Relaxed structures: W2MoSe2Te4

One point defect at a time was put into W2MoSe2Te4: Se-on-Mo antisite; Se-on-Te antisite (site 1 of 2); W-on-Te antisite (site 2 of 2). The perfect cell has 36 atoms. Its lattice was held, and the atoms relaxed.

W2MoSe2Te4 (P-6m2), relaxed in r2SCAN+rVV10 (our DFT code):
{"group": "P-6m2", "cell": {"a": 3.457, "c": 21.47}, "sites": [["Mo", "1c", "1/3", "2/3", 0], ["Se", "2g", 0, 0, 0.075], ["Te", "2h", "1/3", "2/3", 0.2307], ["Te", "2h", "1/3", "2/3", 0.4013], ["W", "2g", 0, 0, 0.316]]}

W2MoSe2Te4 (P-6m2), relaxed in rVV10 (our DFT code):
{"group": "P-6m2", "cell": {"a": 3.513, "c": 21.434}, "sites": [["Mo", "1c", "1/3", "2/3", 0], ["Se", "2g", 0, 0, 0.0764], ["Te", "2h", "1/3", "2/3", 0.2303], ["Te", "2h", "1/3", "2/3", 0.4043], ["W", "2g", 0, 0, 0.3173]]}

W2MoSe2Te4 (P-6m2), relaxed in vdW-DF3-opt2 (Quantum ESPRESSO):
{"group": "P-6m2", "cell": {"a": 3.454, "c": 21.386}, "sites": [["Mo", "1e", "2/3", "1/3", 0], ["Se", "2g", 0, 0, 0.0756], ["Te", "2i", "2/3", "1/3", 0.2292], ["Te", "2i", "2/3", "1/3", 0.4021], ["W", "2g", 0, 0, 0.3157]]}

A neutral Se-on-Mo antisite in W2MoSe2Te4 (P-6m2), 36-atom cell, spin-polarized, relaxed in r2SCAN+rVV10 (our DFT code):
{"group": "Amm2", "cell": {"a": 21.47, "b": 6.914, "c": 11.975}, "sites": [["Mo", "2a", 0, 0, 0.1653], ["Mo", "4d", 0, 0.2376, 0.4124], ["Se", "2a", 0, 0, 0.7361], ["Se", "4c", 0.0741, 0, 0.9987], ["Se", "4c", 0.0755, 0, 0.4924], ["Se", "8f", 0.0786, 0.2272, 0.2504], ["Te", "4c", 0.2301, 0, 0.6651], ["Te", "4c", 0.2304, 0, 0.1651], ["Te", "4c", 0.4008, 0, 0.1652], ["Te", "4c", 0.4008, 0, 0.6651], ["Te", "8f", 0.23, 0.2498, 0.9152], ["Te", "8f", 0.4009, 0.2499, 0.4151], ["W", "4c", 0.3154, 0, 0.4983], ["W", "4c", 0.3156, 0, 0.9982], ["W", "8f", 0.3155, 0.2499, 0.7487]]}

A neutral Se-on-Mo antisite in W2MoSe2Te4 (P-6m2), 36-atom cell, spin-polarized, relaxed in rVV10 (our DFT code):
{"group": "Amm2", "cell": {"a": 21.434, "b": 7.025, "c": 12.168}, "sites": [["Mo", "2a", 0, 0, 0.8352], ["Mo", "4d", 0, 0.2384, 0.5883], ["Se", "2a", 0, 0, 0.264], ["Se", "4c", 0.0755, 0, 0.0019], ["Se", "4c", 0.0765, 0, 0.5072], ["Se", "8f", 0.0807, 0.2265, 0.7501], ["Te", "4c", 0.2297, 0, 0.3348], ["Te", "4c", 0.2302, 0, 0.8348], ["Te", "4c", 0.4037, 0, 0.8346], ["Te", "4c", 0.4038, 0, 0.3347], ["Te", "8f", 0.2296, 0.25, 0.0845], ["Te", "8f", 0.4039, 0.2498, 0.5847], ["W", "4c", 0.3167, 0, 0.5016], ["W", "4c", 0.3169, 0, 0.0017], ["W", "8f", 0.3168, 0.2497, 0.2511]]}

A neutral Se-on-Te antisite (site 1 of 2) in W2MoSe2Te4 (P-6m2), 36-atom cell, relaxed in r2SCAN+rVV10 (our DFT code):
{"group": "P3m1", "cell": {"a": 6.914, "c": 21.47}, "sites": [["Mo", "1a", 0, 0, 0.0004], ["Mo", "3d", 0.5001, 0.0001, 0.0007], ["Se", "1a", 0, 0, 0.2394], ["Se", "1b", "1/3", "2/3", 0.0756], ["Se", "1b", "1/3", "2/3", 0.9257], ["Se", "3d", 0.3325, 0.1663, 0.0757], ["Se", "3d", 0.3336, 0.1668, 0.9256], ["Te", "1a", 0, 0, 0.4023], ["Te", "1a", 0, 0, 0.5986], ["Te", "1a", 0, 0, 0.7692], ["Te", "3d", 0, 0.5, 0.5985], ["Te", "3d", 0, 0.5, 0.7692], ["Te", "3d", 0.5003, 0.0006, 0.2295], ["Te", "3d", 0.5006, 0.0012, 0.3993], ["W", "1b", "1/3", "2/3", 0.3146], ["W", "1b", "1/3", "2/3", 0.6838], ["W", "3d", 0.3266, 0.1633, 0.3146], ["W", "3d", 0.3335, 0.1667, 0.6838]]}

A neutral Se-on-Te antisite (site 1 of 2) in W2MoSe2Te4 (P-6m2), 36-atom cell, relaxed in rVV10 (our DFT code):
{"group": "P3m1", "cell": {"a": 7.025, "c": 21.434}, "sites": [["Mo", "1a", 0, 0, 0.0005], ["Mo", "3d", 0.5001, 0.0002, 0.0008], ["Se", "1a", 0, 0, 0.2389], ["Se", "1b", "1/3", "2/3", 0.0771], ["Se", "1b", "1/3", "2/3", 0.9244], ["Se", "3d", 0.3324, 0.1662, 0.0773], ["Se", "3d", 0.3336, 0.1668, 0.9243], ["Te", "1a", 0, 0, 0.4052], ["Te", "1a", 0, 0, 0.5957], ["Te", "1a", 0, 0, 0.7695], ["Te", "3d", 0, 0.5, 0.5955], ["Te", "3d", 0.0001, 0.5, 0.7696], ["Te", "3d", 0.5003, 0.0006, 0.229], ["Te", "3d", 0.5006, 0.0012, 0.4021], ["W", "1b", "1/3", "2/3", 0.3158], ["W", "1b", "1/3", "2/3", 0.6825], ["W", "3d", 0.3263, 0.1631, 0.3157], ["W", "3d", 0.3336, 0.1668, 0.6825]]}

A neutral Se-on-Te antisite (site 1 of 2) in W2MoSe2Te4 (P-6m2), 36-atom cell, relaxed in vdW-DF3-opt2 (Quantum ESPRESSO):
{"group": "P3m1", "cell": {"a": 6.909, "c": 21.386}, "sites": [["Mo", "1a", 0, 0, 0.0003], ["Mo", "3d", 0.5001, 0.0002, 0.0006], ["Se", "1a", 0, 0, 0.2383], ["Se", "1b", "1/3", "2/3", 0.0761], ["Se", "1b", "1/3", "2/3", 0.925], ["Se", "3d", 0.3324, 0.1662, 0.0762], ["Se", "3d", 0.3336, 0.1668, 0.9249], ["Te", "1a", 0, 0, 0.4031], ["Te", "1a", 0, 0, 0.5978], ["Te", "1a", 0, 0, 0.7706], ["Te", "3d", 0, 0.5, 0.5977], ["Te", "3d", 0, 0.5, 0.7706], ["Te", "3d", 0.5003, 0.0005, 0.2281], ["Te", "3d", 0.5006, 0.0011, 0.4001], ["W", "1b", "1/3", "2/3", 0.3143], ["W", "1b", "1/3", "2/3", 0.6841], ["W", "3d", 0.3265, 0.1633, 0.3142], ["W", "3d", 0.3335, 0.1667, 0.6841]]}

A neutral W-on-Te antisite (site 2 of 2) in W2MoSe2Te4 (P-6m2), 36-atom cell, spin-polarized, relaxed in r2SCAN+rVV10 (our DFT code):
{"group": "P3m1", "cell": {"a": 6.914, "c": 21.47}, "sites": [["Mo", "1a", 0, 0, 0.9995], ["Mo", "3d", 0.0005, 0.5002, 0.9992], ["Se", "1b", "1/3", "2/3", 0.0744], ["Se", "1b", "1/3", "2/3", 0.9243], ["Se", "3d", 0.333, 0.1665, 0.9245], ["Se", "3d", 0.3341, 0.167, 0.0742], ["Te", "1a", 0, 0, 0.2266], ["Te", "1a", 0, 0, 0.5918], ["Te", "1a", 0, 0, 0.7644], ["Te", "3d", 0.0005, 0.5002, 0.5939], ["Te", "3d", 0.5001, 0.0002, 0.4069], ["Te", "3d", 0.5004, 0.0008, 0.7642], ["Te", "3d", 0.5014, 0.0029, 0.2378], ["W", "1a", 0, 0, 0.4054], ["W", "1b", "1/3", "2/3", 0.3219], ["W", "1b", "1/3", "2/3", 0.6791], ["W", "3d", 0.2929, 0.1465, 0.3251], ["W", "3d", 0.3317, 0.1658, 0.6785]]}

A neutral W-on-Te antisite (site 2 of 2) in W2MoSe2Te4 (P-6m2), 36-atom cell, spin-polarized, relaxed in rVV10 (our DFT code):
{"group": "P3m1", "cell": {"a": 7.025, "c": 21.434}, "sites": [["Mo", "1a", 0, 0, 0.9994], ["Mo", "3d", 0.0008, 0.5004, 0.999], ["Se", "1b", "1/3", "2/3", 0.0759], ["Se", "1b", "1/3", "2/3", 0.9226], ["Se", "3d", 0.333, 0.1665, 0.9229], ["Se", "3d", 0.3343, 0.1672, 0.0755], ["Te", "1a", 0, 0, 0.2252], ["Te", "1a", 0, 0, 0.5887], ["Te", "1a", 0, 0, 0.7655], ["Te", "3d", 0.0005, 0.5002, 0.5916], ["Te", "3d", 0.5001, 0.0001, 0.4091], ["Te", "3d", 0.5005, 0.0011, 0.7651], ["Te", "3d", 0.5018, 0.0036, 0.2371], ["W", "1a", 0, 0, 0.4091], ["W", "1b", "1/3", "2/3", 0.3223], ["W", "1b", "1/3", "2/3", 0.6785], ["W", "3d", 0.2899, 0.145, 0.3261], ["W", "3d", 0.3308, 0.1654, 0.6778]]}
